Relaxed structures: BeCdO2

The amount of N in BeCdO2 was varied, by putting it in place of one O atom in cells of 64, 40 and 16 atoms. In each cell the atoms and the lattice relaxed.

BeCdO2 (I-42d), relaxed in HSE06 (our DFT code):
{"group": "I-42d", "cell": {"a": 4.624, "c": 7.748}, "sites": [["Be", "4b", 0, 0, 0.5], ["Cd", "4a", 0, 0, 0], ["O", "8d", 0.1518, 0.75, 0.625]]}

BeCdO2 (I-42d), relaxed in PBEsol (our DFT code):
{"group": "I-42d", "cell": {"a": 4.619, "c": 7.743}, "sites": [["Be", "4b", 0, 0, 0.5], ["Cd", "4a", 0, 0, 0], ["O", "8d", 0.1512, 0.75, 0.625]]}

BeCdO2 (I-42d), relaxed in optB86b-vdW (VASP):
{"group": "I-42d", "cell": {"a": 4.671, "c": 7.745}, "sites": [["Be", "4b", 0, 0, 0.5], ["Cd", "4a", 0, 0, 0], ["O", "8d", 0.1491, 0.75, 0.625]]}

BeCdO2 (I-42d), relaxed in r2SCAN+D3(BJ) (our DFT code):
{"group": "I-42d", "cell": {"a": 4.643, "c": 7.589}, "sites": [["Be", "4b", 0, 0, 0.5], ["Cd", "4a", 0, 0, 0], ["O", "8d", 0.1502, 0.75, 0.625]]}

BeCdO2 (I-42d), relaxed in PBE0 (our DFT code):
{"group": "I-42d", "cell": {"a": 4.625, "c": 7.743}, "sites": [["Be", "4b", 0, 0, 0.5], ["Cd", "4a", 0, 0, 0], ["O", "8d", 0.1519, 0.75, 0.625]]}

N substituting for O in BeCdO2 (I-42d), 3.12% N, spin-polarized, relaxed in HSE06 (our DFT code):
{"group": "C2", "cell": {"a": 18.057, "b": 9.245, "c": 9.244, "beta": 120.42}, "sites": [["Be", "4c", 0.0614, 0.8129, 0.1866], ["Be", "4c", 0.0621, 0.3131, 0.1872], ["Be", "4c", 0.0633, 0.3135, 0.6887], ["Be", "4c", 0.0659, 0.8088, 0.6958], ["Be", "4c", 0.1868, 0.0634, 0.3133], ["Be", "4c", 0.1872, 0.5634, 0.3131], ["Be", "4c", 0.188, 0.0618, 0.8133], ["Be", "4c", 0.189, 0.5614, 0.8132], ["Cd", "4c", 0.0583, 0.0651, 0.4355], ["Cd", "4c", 0.0622, 0.5652, 0.4377], ["Cd", "4c", 0.0637, 0.0626, 0.9387], ["Cd", "4c", 0.0641, 0.5614, 0.9404], ["Cd", "4c", 0.1862, 0.3129, 0.5607], ["Cd", "4c", 0.1879, 0.8149, 0.5625], ["Cd", "4c", 0.1882, 0.3124, 0.0635], ["Cd", "4c", 0.1891, 0.8109, 0.0666], ["N", "2b", 0, 0.8808, 0.5], ["O", "2a", 0, 0.3887, 0], ["O", "2a", 0, 0.8894, 0], ["O", "2b", 0, 0.3889, 0.5], ["O", "4c", 0.001, 0.2377, 0.7518], ["O", "4c", 0.0018, 0.7349, 0.7544], ["O", "4c", 0.1227, 0.9392, 0.3269], ["O", "4c", 0.1244, 0.4383, 0.3259], ["O", "4c", 0.1248, 0.6884, 0.1757], ["O", "4c", 0.1249, 0.188, 0.1747], ["O", "4c", 0.1257, 0.1876, 0.6754], ["O", "4c", 0.126, 0.4372, 0.8265], ["O", "4c", 0.1276, 0.6863, 0.6767], ["O", "4c", 0.1277, 0.9352, 0.8314], ["O", "4c", 0.249, 0.9857, 0.2511], ["O", "4c", 0.2491, 0.4872, 0.2492], ["O", "4c", 0.2496, 0.1375, 0], ["O", "4c", 0.2499, 0.1391, 0.4999]]}

N substituting for O in BeCdO2 (I-42d), 3.12% N, spin-polarized, relaxed in PBEsol (our DFT code):
{"group": "C2", "cell": {"a": 18.037, "b": 9.232, "c": 9.234, "beta": 120.45}, "sites": [["Be", "4c", 0.0615, 0.1882, 0.6864], ["Be", "4c", 0.0624, 0.688, 0.6874], ["Be", "4c", 0.0629, 0.688, 0.1881], ["Be", "4c", 0.0655, 0.185, 0.1945], ["Be", "4c", 0.1871, 0.4386, 0.8133], ["Be", "4c", 0.1872, 0.9385, 0.8131], ["Be", "4c", 0.188, 0.4369, 0.3132], ["Be", "4c", 0.1888, 0.9362, 0.313], ["Cd", "4c", 0.0578, 0.4374, 0.9355], ["Cd", "4c", 0.0621, 0.9401, 0.9377], ["Cd", "4c", 0.0636, 0.4381, 0.4384], ["Cd", "4c", 0.0639, 0.9366, 0.4402], ["Cd", "4c", 0.1857, 0.6873, 0.0599], ["Cd", "4c", 0.1876, 0.1898, 0.0624], ["Cd", "4c", 0.1884, 0.6877, 0.5634], ["Cd", "4c", 0.1891, 0.1861, 0.5667], ["N", "2a", 0, 0.2572, 0], ["O", "2a", 0, 0.7634, 0], ["O", "2b", 0, 0.2645, 0.5], ["O", "2b", 0, 0.7631, 0.5], ["O", "4c", 0.0001, 0.6124, 0.2504], ["O", "4c", 0.0015, 0.1107, 0.2538], ["O", "4c", 0.123, 0.3144, 0.826], ["O", "4c", 0.1243, 0.8135, 0.8254], ["O", "4c", 0.1247, 0.0634, 0.6756], ["O", "4c", 0.1252, 0.5632, 0.6748], ["O", "4c", 0.1256, 0.8121, 0.326], ["O", "4c", 0.1257, 0.5625, 0.1757], ["O", "4c", 0.1272, 0.0612, 0.1766], ["O", "4c", 0.1278, 0.3103, 0.3314], ["O", "4c", 0.2492, 0.8625, 0.7495], ["O", "4c", 0.2494, 0.3609, 0.7517], ["O", "4c", 0.2498, 0.5121, 0.5002], ["O", "4c", 0.2499, 0.014, 0.0001]]}

N substituting for O in BeCdO2 (I-42d), 3.12% N, spin-polarized, relaxed in r2SCAN (our DFT code):
{"group": "C2", "cell": {"a": 17.945, "b": 9.291, "c": 9.292, "beta": 120.82}, "sites": [["Be", "4c", 0.0614, 0.188, 0.6865], ["Be", "4c", 0.0622, 0.6881, 0.6873], ["Be", "4c", 0.0632, 0.6883, 0.1885], ["Be", "4c", 0.0658, 0.1844, 0.1955], ["Be", "4c", 0.1869, 0.4384, 0.8133], ["Be", "4c", 0.1872, 0.9385, 0.813], ["Be", "4c", 0.1881, 0.4368, 0.3134], ["Be", "4c", 0.189, 0.9363, 0.3131], ["Cd", "4c", 0.0581, 0.4392, 0.9353], ["Cd", "4c", 0.0622, 0.9403, 0.9377], ["Cd", "4c", 0.0638, 0.4378, 0.4388], ["Cd", "4c", 0.0642, 0.9364, 0.4405], ["Cd", "4c", 0.1859, 0.6877, 0.0603], ["Cd", "4c", 0.1881, 0.1899, 0.0626], ["Cd", "4c", 0.1884, 0.6875, 0.5633], ["Cd", "4c", 0.1892, 0.1858, 0.5668], ["N", "2a", 0, 0.256, 0], ["O", "2a", 0, 0.7631, 0], ["O", "2b", 0, 0.2639, 0.5], ["O", "2b", 0, 0.7628, 0.5], ["O", "4c", 0.0008, 0.6131, 0.2514], ["O", "4c", 0.0019, 0.1107, 0.2545], ["O", "4c", 0.1227, 0.3143, 0.8259], ["O", "4c", 0.1243, 0.8134, 0.8251], ["O", "4c", 0.1247, 0.0634, 0.6763], ["O", "4c", 0.1251, 0.5632, 0.6754], ["O", "4c", 0.1258, 0.5625, 0.1762], ["O", "4c", 0.1259, 0.8122, 0.3256], ["O", "4c", 0.1276, 0.0615, 0.1772], ["O", "4c", 0.128, 0.3101, 0.3311], ["O", "4c", 0.249, 0.8629, 0.7491], ["O", "4c", 0.2491, 0.3613, 0.7513], ["O", "4c", 0.2497, 0.5117, 0.5001], ["O", "4c", 0.2499, 0.5133, 0.9999]]}

N substituting for O in BeCdO2 (I-42d), 3.12% N, spin-polarized, relaxed in r2SCAN+D3(BJ) (our DFT code):
{"group": "C2", "cell": {"a": 17.807, "b": 9.28, "c": 9.282, "beta": 121.06}, "sites": [["Be", "4c", 0.0614, 0.188, 0.6865], ["Be", "4c", 0.0622, 0.6881, 0.6872], ["Be", "4c", 0.0632, 0.6883, 0.1885], ["Be", "4c", 0.0657, 0.1845, 0.1955], ["Be", "4c", 0.1869, 0.4384, 0.8133], ["Be", "4c", 0.1872, 0.9385, 0.813], ["Be", "4c", 0.1881, 0.4367, 0.3134], ["Be", "4c", 0.1889, 0.9363, 0.313], ["Cd", "4c", 0.0582, 0.4392, 0.9351], ["Cd", "4c", 0.0621, 0.9402, 0.9376], ["Cd", "4c", 0.0639, 0.4378, 0.4389], ["Cd", "4c", 0.0642, 0.9364, 0.4406], ["Cd", "4c", 0.1858, 0.6877, 0.0602], ["Cd", "4c", 0.188, 0.1899, 0.0625], ["Cd", "4c", 0.1884, 0.6875, 0.5633], ["Cd", "4c", 0.1893, 0.1858, 0.567], ["N", "2a", 0, 0.2563, 0], ["O", "2a", 0, 0.7628, 0], ["O", "2b", 0, 0.2638, 0.5], ["O", "2b", 0, 0.7627, 0.5], ["O", "4c", 0.0008, 0.6132, 0.2515], ["O", "4c", 0.002, 0.1108, 0.2546], ["O", "4c", 0.1227, 0.3142, 0.8257], ["O", "4c", 0.1242, 0.8135, 0.8249], ["O", "4c", 0.1248, 0.0634, 0.6764], ["O", "4c", 0.1251, 0.5632, 0.6755], ["O", "4c", 0.1258, 0.5625, 0.1764], ["O", "4c", 0.1259, 0.8122, 0.3254], ["O", "4c", 0.1275, 0.0615, 0.1772], ["O", "4c", 0.1281, 0.31, 0.3311], ["O", "4c", 0.249, 0.863, 0.7491], ["O", "4c", 0.2492, 0.3615, 0.7514], ["O", "4c", 0.2497, 0.5116, 0.5002], ["O", "4c", 0.2499, 0.5132, 0]]}

N substituting for O in BeCdO2 (I-42d), 3.12% N, spin-polarized, relaxed in PBE0 (our DFT code):
{"group": "C2", "cell": {"a": 18.047, "b": 9.247, "c": 9.245, "beta": 120.44}, "sites": [["Be", "4c", 0.0614, 0.813, 0.1867], ["Be", "4c", 0.0621, 0.3131, 0.1872], ["Be", "4c", 0.0633, 0.3135, 0.6888], ["Be", "4c", 0.0659, 0.8088, 0.6958], ["Be", "4c", 0.1868, 0.0633, 0.3132], ["Be", "4c", 0.1872, 0.5634, 0.313], ["Be", "4c", 0.188, 0.0618, 0.8134], ["Be", "4c", 0.189, 0.5614, 0.8132], ["Cd", "4c", 0.0585, 0.0652, 0.4357], ["Cd", "4c", 0.0622, 0.5652, 0.4377], ["Cd", "4c", 0.0637, 0.0626, 0.9387], ["Cd", "4c", 0.0641, 0.5614, 0.9405], ["Cd", "4c", 0.1863, 0.313, 0.5607], ["Cd", "4c", 0.188, 0.8149, 0.5626], ["Cd", "4c", 0.1882, 0.3124, 0.0634], ["Cd", "4c", 0.189, 0.8109, 0.0665], ["N", "2b", 0, 0.8807, 0.5], ["O", "2a", 0, 0.3887, 0], ["O", "2a", 0, 0.8895, 0], ["O", "2b", 0, 0.389, 0.5], ["O", "4c", 0.001, 0.2376, 0.7519], ["O", "4c", 0.0019, 0.7349, 0.7544], ["O", "4c", 0.1226, 0.9393, 0.327], ["O", "4c", 0.1244, 0.4383, 0.3259], ["O", "4c", 0.1248, 0.6884, 0.1757], ["O", "4c", 0.1249, 0.188, 0.1746], ["O", "4c", 0.1257, 0.1876, 0.6753], ["O", "4c", 0.1261, 0.4372, 0.8266], ["O", "4c", 0.1277, 0.6863, 0.6766], ["O", "4c", 0.1277, 0.9352, 0.8314], ["O", "4c", 0.2489, 0.9857, 0.2511], ["O", "4c", 0.2491, 0.4871, 0.2492], ["O", "4c", 0.2496, 0.1375, 0], ["O", "4c", 0.2499, 0.1391, 0.4999]]}

N substituting for O in BeCdO2 (I-42d), 5% N, spin-polarized, relaxed in HSE06 (our DFT code):
40
Lattice="-0.0408 -0.0004 7.811 -6.9492 2.3106 3.942 -2.2893 -6.9326 -3.8929" pbc="T T T"
Cd -2.265 -4.592 -1.897
Cd -4.586 -4.641 0.006
Be -2.318 -2.305 0.022
O -3.043 -5.801 1.041
O -6.198 -3.487 0.959
O -1.634 -3.46 1.007
O -3.02 -1.137 0.976
Be -6.89 -4.652 1.938
Be -2.329 -4.62 1.981
Cd -4.626 -2.312 1.954
Be -2.322 0.004 1.966
O -1.186 -0.71 2.945
O -3.48 0.697 2.93
O -5.773 -5.333 2.96
N -8.099 -3.987 2.969
O -3.488 -3.917 2.957
O -5.78 -0.721 2.951
Cd -2.333 -6.909 3.913
Be -4.638 -4.611 3.934
Cd -6.975 -2.289 3.909
Cd -2.329 -2.319 3.917
Be -4.633 -0.012 3.907
Be -0.063 -0.03 3.956
O -3.921 -5.754 4.933
O -5.373 -3.454 4.894
O -3.942 -1.164 4.89
O -5.334 1.145 4.867
Cd -6.958 -4.598 5.921
Be -4.659 -2.298 5.873
Cd -6.957 0.026 5.875
Cd -2.359 -0.027 5.896
O -3.507 -3.002 6.844
O -8.122 -3.002 6.884
O -5.811 -1.589 6.851
O -1.182 -1.627 6.866
Be -6.96 -2.304 7.835
Cd -4.686 0.032 7.848
O -7.66 -1.151 8.817
O -6.283 1.155 8.868
Be -6.974 -0.007 9.815

N substituting for O in BeCdO2 (I-42d), 5% N, spin-polarized, relaxed in PBEsol (our DFT code):
40
Lattice="-0.0376 -0.0002 7.8022 -6.9376 2.3067 3.9348 -2.2875 -6.9206 -3.8896" pbc="T T T"
Cd -2.259 -4.611 -1.885
Cd -4.582 -4.629 -0.002
Be -2.313 -2.304 0.017
O -3.039 -5.788 1.038
O -6.189 -3.478 0.955
O -1.634 -3.454 1.005
O -3.016 -1.136 0.968
Be -6.89 -4.631 1.938
Be -2.326 -4.611 1.977
Cd -4.617 -2.304 1.954
Be -2.321 0.003 1.96
O -1.181 -0.705 2.936
O -3.478 0.693 2.922
O -5.769 -5.313 2.96
N -8.086 -3.97 2.965
O -3.48 -3.909 2.952
O -5.776 -0.72 2.958
Cd -2.323 -6.898 3.916
Be -4.629 -4.598 3.927
Cd -6.971 -2.31 3.89
Cd -2.32 -2.316 3.921
Be -4.623 -0.01 3.903
Be -0.054 -0.021 3.946
O -3.923 -5.744 4.922
O -5.354 -3.444 4.887
O -3.931 -1.156 4.886
O -5.319 1.142 4.867
Cd -6.949 -4.59 5.9
Be -4.646 -2.291 5.864
Cd -6.946 0.02 5.859
Cd -2.35 -0.021 5.894
O -3.492 -2.998 6.823
O -5.798 -1.592 6.84
O -8.108 -2.996 6.872
O -1.175 -1.623 6.86
Be -6.946 -2.3 7.824
Cd -4.68 0.032 7.831
O -7.644 -1.151 8.806
O -6.275 1.15 8.853
Be -6.963 -0.01 9.806

N substituting for O in BeCdO2 (I-42d), 5% N, spin-polarized, relaxed in r2SCAN (our DFT code):
40
Lattice="-0.0404 -0.0002 7.7323 -6.9836 2.3216 3.9018 -2.3011 -6.9655 -3.854" pbc="T T T"
Cd -2.276 -4.622 -1.879
Cd -4.608 -4.663 0.001
Be -2.33 -2.318 0.02
O -6.233 -3.504 0.945
O -3.055 -5.829 1.035
O -1.65 -3.477 0.999
O -3.029 -1.143 0.961
Be -6.927 -4.668 1.921
Cd -4.647 -2.322 1.934
Be -2.335 0.003 1.944
Be -2.342 -4.642 1.963
O -5.803 -5.35 2.932
N -8.138 -4.004 2.941
O -3.505 -3.94 2.929
O -5.81 -0.72 2.924
O -1.192 -0.707 2.914
O -3.499 0.692 2.897
Cd -2.344 -6.943 3.872
Be -4.661 -4.631 3.894
Cd -7.011 -2.306 3.868
Cd -2.339 -2.329 3.88
Be -4.655 -0.012 3.867
Be -0.062 -0.025 3.914
O -5.39 -3.47 4.845
O -3.966 -1.167 4.841
O -5.353 1.152 4.818
O -3.95 -5.782 4.882
Be -4.68 -2.308 5.814
Cd -6.991 0.025 5.811
Cd -2.371 -0.027 5.841
Cd -6.992 -4.619 5.86
O -8.163 -3.01 6.815
O -3.521 -3.012 6.771
O -5.839 -1.603 6.78
O -1.186 -1.643 6.798
Be -6.994 -2.314 7.755
Cd -4.712 0.034 7.77
O -7.69 -1.155 8.726
O -6.321 1.163 8.78
Be -7.009 -0.008 9.717

N substituting for O in BeCdO2 (I-42d), 5% N, spin-polarized, relaxed in r2SCAN+D3(BJ) (our DFT code):
40
Lattice="-0.0399 -0.0003 7.6545 -6.9762 2.3187 3.862 -2.2989 -6.9565 -3.8153" pbc="T T T"
Cd -2.274 -4.616 -1.861
Cd -4.602 -4.659 0.001
Be -2.327 -2.316 0.02
O -6.227 -3.5 0.933
O -3.025 -1.141 0.949
O -3.05 -5.823 1.026
O -1.65 -3.472 0.99
Be -6.918 -4.661 1.901
Be -2.34 -4.636 1.943
Cd -4.642 -2.319 1.913
Be -2.332 0.003 1.923
O -5.797 -5.342 2.902
N -8.131 -3.996 2.909
O -3.501 -3.937 2.9
O -5.804 -0.718 2.894
O -1.19 -0.705 2.884
O -3.496 0.689 2.868
Cd -2.342 -6.934 3.833
Cd -7.003 -2.306 3.829
Cd -2.336 -2.326 3.84
Be -4.65 -0.012 3.828
Be -4.656 -4.626 3.855
Be -0.062 -0.024 3.874
O -3.948 -5.774 4.833
O -5.383 -3.465 4.796
O -3.963 -1.166 4.792
O -5.346 1.151 4.769
Cd -6.984 -4.613 5.804
Be -4.675 -2.305 5.755
Cd -6.984 0.025 5.75
Cd -2.369 -0.028 5.784
O -8.154 -3.004 6.746
O -3.517 -3.008 6.702
O -5.832 -1.602 6.711
O -1.183 -1.643 6.731
Be -6.985 -2.31 7.676
Cd -4.707 0.034 7.691
O -7.679 -1.153 8.637
O -6.314 1.163 8.692
Be -7.001 -0.008 9.619

N substituting for O in BeCdO2 (I-42d), 5% N, spin-polarized, relaxed in PBE0 (our DFT code):
40
Lattice="-0.0411 -0.0002 7.8045 -6.9499 2.311 3.9391 -2.2895 -6.9342 -3.8897" pbc="T T T"
Cd -2.265 -4.593 -1.897
Cd -4.586 -4.642 0.004
Be -2.319 -2.305 0.022
O -3.044 -5.802 1.041
O -6.198 -3.488 0.958
O -1.634 -3.461 1.006
O -3.02 -1.138 0.975
Be -6.891 -4.653 1.937
Be -2.33 -4.621 1.98
Cd -4.626 -2.313 1.952
Be -2.322 0.004 1.964
O -5.78 -0.721 2.948
O -1.186 -0.711 2.943
O -3.481 0.697 2.926
O -5.774 -5.335 2.959
N -8.098 -3.988 2.969
O -3.488 -3.917 2.954
Cd -2.334 -6.911 3.909
Be -4.638 -4.612 3.931
Cd -6.976 -2.287 3.907
Cd -2.33 -2.319 3.913
Be -4.634 -0.011 3.904
Be -0.064 -0.03 3.954
O -3.92 -5.755 4.93
O -5.374 -3.454 4.889
O -3.942 -1.164 4.886
O -5.335 1.145 4.864
Cd -6.959 -4.598 5.913
Be -4.66 -2.298 5.869
Cd -6.957 0.027 5.871
Cd -2.36 -0.027 5.891
O -3.508 -3.003 6.839
O -5.812 -1.589 6.845
O -8.123 -3.004 6.878
O -1.182 -1.627 6.86
Be -6.961 -2.304 7.829
Cd -4.686 0.032 7.843
O -7.662 -1.151 8.81
O -6.284 1.155 8.861
Be -6.975 -0.007 9.807

N substituting for O in BeCdO2 (I-42d), 12.5% N, spin-polarized, relaxed in HSE06 (our DFT code):
16
Lattice="-2.3561 2.3075 3.9894 2.2516 -2.3078 3.928 4.6093 4.6169 -0.0617" pbc="T T T"
Cd 4.568 2.329 1.911
Cd 0.013 2.338 2.035
Be 2.28 4.628 1.966
N 1.108 0.622 2.949
O 3.404 3.896 2.937
Cd 2.247 -2.258 3.919
Cd 2.236 2.317 3.894
Be 4.522 4.584 3.94
O -0.79 1.133 4.949
O 3.837 1.178 4.866
O 0.642 3.46 4.915
O 5.264 3.465 4.938
Be -0.047 2.281 5.889
O 1.076 1.613 6.895
O 3.369 3.022 6.885
Be 2.204 2.325 7.875

N substituting for O in BeCdO2 (I-42d), 12.5% N, spin-polarized, relaxed in PBEsol (our DFT code):
16
Lattice="-2.3489 2.2983 3.9766 2.2545 -2.3027 3.9236 4.6038 4.6014 -0.0581" pbc="T T T"
Cd 4.569 2.321 1.911
Cd 0.016 2.302 2.036
Be 2.273 4.61 1.963
N 1.11 0.637 2.945
O 3.401 3.886 2.938
Cd 2.25 -2.25 3.915
Cd 2.236 2.282 3.884
Be 4.529 4.579 3.931
O -0.783 1.135 4.943
O 3.845 1.167 4.86
O 0.651 3.449 4.902
O 5.251 3.449 4.925
Be -0.045 2.285 5.882
O 1.089 1.605 6.873
O 3.374 3.005 6.872
Be 2.217 2.311 7.856

N substituting for O in BeCdO2 (I-42d), 12.5% N, spin-polarized, relaxed in r2SCAN (our DFT code):
16
Lattice="-2.367 2.3152 3.9511 2.2644 -2.3177 3.8929 4.6327 4.6343 -0.061" pbc="T T T"
Cd 4.594 2.337 1.892
Be 2.29 4.644 1.948
Cd 0.014 2.336 2.022
N 1.114 0.625 2.921
O 3.421 3.916 2.911
Cd 2.256 -2.266 3.883
Cd 2.251 2.315 3.859
Be 4.547 4.606 3.901
O 3.868 1.179 4.821
O -0.789 1.14 4.904
O 0.644 3.471 4.867
O 5.28 3.479 4.893
Be -0.046 2.293 5.838
O 1.086 1.622 6.827
O 3.388 3.023 6.821
Be 2.22 2.33 7.801

N substituting for O in BeCdO2 (I-42d), 12.5% N, spin-polarized, relaxed in optB86b-vdW (VASP):
16
Lattice="-2.3745 2.3254 3.9781 2.2811 -2.3302 3.9266 4.6564 4.6565 -0.0571" pbc="T T T"
Cd 4.622 2.347 1.914
Cd 0.016 2.333 2.034
Be 2.301 4.665 1.963
N 1.122 0.631 2.946
O 3.441 3.942 2.938
Cd 2.277 -2.28 3.919
Cd 2.263 2.314 3.889
Be 4.58 4.633 3.933
O -0.779 1.148 4.946
O 3.901 1.182 4.862
O 0.648 3.49 4.908
O 5.302 3.491 4.928
Be -0.042 2.31 5.887
O 1.102 1.633 6.879
O 3.415 3.03 6.877
Be 2.243 2.338 7.862

N substituting for O in BeCdO2 (I-42d), 12.5% N, spin-polarized, relaxed in r2SCAN+D3(BJ) (our DFT code):
16
Lattice="-2.3647 2.3109 3.9102 2.2632 -2.3144 3.8539 4.6298 4.6272 -0.0603" pbc="T T T"
Cd 4.591 2.334 1.872
Be 2.288 4.636 1.928
Cd 0.014 2.33 2.002
N 1.113 0.625 2.892
O 3.418 3.91 2.882
Cd 2.255 -2.261 3.843
Cd 2.252 2.309 3.82
Be 4.544 4.599 3.86
O 3.867 1.176 4.772
O 0.644 3.465 4.817
O 5.275 3.474 4.844
O -0.787 1.14 4.854
Be -0.043 2.29 5.779
O 1.089 1.619 6.756
O 3.387 3.017 6.752
Be 2.22 2.325 7.721

N substituting for O in BeCdO2 (I-42d), 12.5% N, spin-polarized, relaxed in PBE0 (our DFT code):
16
Lattice="-2.3559 2.3082 3.9888 2.2507 -2.3076 3.9266 4.6084 4.6176 -0.0615" pbc="T T T"
Cd 4.567 2.329 1.91
Cd 0.014 2.341 2.034
Be 2.28 4.629 1.966
N 1.108 0.623 2.948
O 3.404 3.897 2.937
Cd 2.246 -2.259 3.918
Be 4.559 0.018 3.884
Cd 2.235 2.318 3.892
Be 4.521 4.585 3.94
O -0.79 1.132 4.947
O 3.836 1.179 4.865
O 0.642 3.461 4.914
O 5.264 3.467 4.938
Be -0.049 2.281 5.887
O 1.075 1.614 6.894
O 3.367 3.023 6.883
